TiVC (R3m)

TiVC was derived from TiMoC (R3m; itself made from Ti2C by substitution) by replacing Mo by V.

Method
Structure relaxed by PBE in the program VASP. Relaxed separately: the machine-learned potential MACE-MPA-0.

Computing times, on virtual CPUs of a shared server
Method | k-points | One run
PBE (VASP) | 13×13×13 | 76 s on 1 CPU
MACE-MPA-0 | n/a | under 1 s on 1 CPU
One run is the wall time to compute the 3-atom cell from scratch, at fixed geometry with those k-points, plus any analysis of its bands, orbitals and charges, which differs between methods.

The formation energy's elemental references include diamond-cubic C. The plasma energy is the unscreened one, from the bands' slopes on the Fermi surface, which was sampled on a fine grid of its own, and not on the k-mesh. It is not the plasmon's energy, which is shifted by transitions between bands. Among metals that have been measured, Drude fits to optical data mostly come within 10% of such values for simple and noble metals. They are up to about 40% lower for transition metals and their compounds, and lower still for strongly correlated ones. The mean over directions is a root mean square. The product ρλ of resistivity and mean free path follows from the Fermi surface alone, which was sampled on a fine grid of its own, and not on the k-mesh. It assumes one mean free path λ for all electrons, and gives neither ρ nor λ by itself. The smaller it is, the less resistivity a thin film's or wire's surfaces add. As a guide to real films it is rough: among metals that have been measured, fits to resistivity against thickness match it for some, and are larger for most, at times tenfold. The mean over directions is a harmonic one.

Properties
Property | Method and value
Formation energy (eV/atom) | PBE gives −0.559, MACE-MPA-0 gives −0.535
Volume per atom (Å³) | PBE gives 12.09, MACE-MPA-0 gives 11.99
Drude plasma energy (mean over directions), in eV | PBE gives 4.12
Resistivity times mean free path, ρλ (mean over directions), in 10⁻¹⁶ Ω m² | PBE gives 9.1

It has no band gap in PBE, and the states at the Fermi level are mainly V d and Ti d.

Stability
At 0 K, MACE-MPA-0 finds no imaginary vibration in a supercell of 24 atoms.

Structure
The crystal is trigonal (R3m). Its primitive cell in extended XYZ format, in Å:
3
Lattice="1.5066 2.6095 0 -1.5066 2.6095 0 0 -1.7397 4.6144" pbc="T T T"
C 0 1.74 2.247
Ti 0 0 3.447
V 0 3.479 1.228